Crystal record: HfMoN (P3m1)

The starting structure is that of Ta2N (P-3m1), with Ta replaced by equal parts of Hf and Mo in one ordered arrangement.

Method
We optimised the atoms and lattice with plane-wave PBEsol in VASP, keeping the symmetry. For comparison we relaxed it with the machine-learned potential SevenNet-l3i5.

Computing times, on virtual CPUs of a shared server
Method | k-points | One run
PBEsol (VASP) | 13×13×7 | 52 s on 1 CPU
TPSS (VASP) | 13×13×7 | 3.2 min on 1 CPU
SevenNet-l3i5 | n/a | under 1 s on 1 CPU
One run is the wall time to compute the 3-atom cell from scratch, at fixed geometry with those k-points, plus any analysis of its bands, orbitals and charges, which differs between methods.

The plasma energy is the unscreened one, from the bands' slopes on the Fermi surface, which was sampled on a fine grid of its own, and not on the k-mesh. It is not the plasmon's energy, which is shifted by transitions between bands. Among metals that have been measured, Drude fits to optical data mostly come within 10% of such values for simple and noble metals. They are up to about 40% lower for transition metals and their compounds, and lower still for strongly correlated ones. The mean over directions is a root mean square. Spin-orbit coupling can matter with Hf: in tests on metals with 5d elements, it lowered the plasma energy by 5% typically and 17% at most. The product ρλ of resistivity and mean free path follows from the Fermi surface alone, which was sampled on a fine grid of its own, and not on the k-mesh. It assumes one mean free path λ for all electrons, and gives neither ρ nor λ by itself. The smaller it is, the less resistivity a thin film's or wire's surfaces add. As a guide to real films it is rough: among metals that have been measured, fits to resistivity against thickness match it for some, and are larger for most, at times tenfold. The mean over directions is a harmonic one. Spin-orbit coupling can matter with Hf: in tests on W and Pt, it raised ρλ by 10 to 25%.

Properties
Property | Method and value
Formation energy (eV/atom) | PBEsol gives −0.940, SevenNet-l3i5 gives −0.691
Volume per atom (Å³) | PBEsol gives 13.43, SevenNet-l3i5 gives 13.48
Drude plasma energy (mean over directions), in eV | PBEsol gives 4.60
Resistivity times mean free path, ρλ (mean over directions), in 10⁻¹⁶ Ω m² | PBEsol gives 14.22

It has no band gap in PBEsol, and the states at the Fermi level are mainly Mo d and Hf d. Local-orbital LDA in the program SIESTA disagrees on the formation energy, giving −1.218 eV/atom.

Stability
At 0 K, PBEsol finds no imaginary vibration at the zone centre.

Structure
{"space_group": "P3m1 (No. 156)", "abc_angstrom": [3.126, 3.126, 4.76], "angles": [90, 90, 120], "sites": [["N", "1a", 0, 0, 0.9915], ["Mo", "1c", 0.6667, 0.3333, 0.7574], ["Hf", "1b", 0.3333, 0.6667, 0.251]]}